Relaxed structures: GeSi2N4

In GeSi2N4, every Ge atom was replaced by Zr, Hf or Pb. Each began in the structure of GeSi2N4, and the atoms and the lattice relaxed within its symmetry.

HfSi2N4 (I-42d), held on the lattice of GeSi2N4, relaxed in PBE (GPAW):
{"group": "I-42d", "cell": {"a": 6.606, "c": 6.699}, "sites": [["Hf", "4a", 0, 0, 0], ["N", "16e", 0.0366, 0.7344, 0.8568], ["Si", "8d", 0.0845, 0.25, 0.625]]}
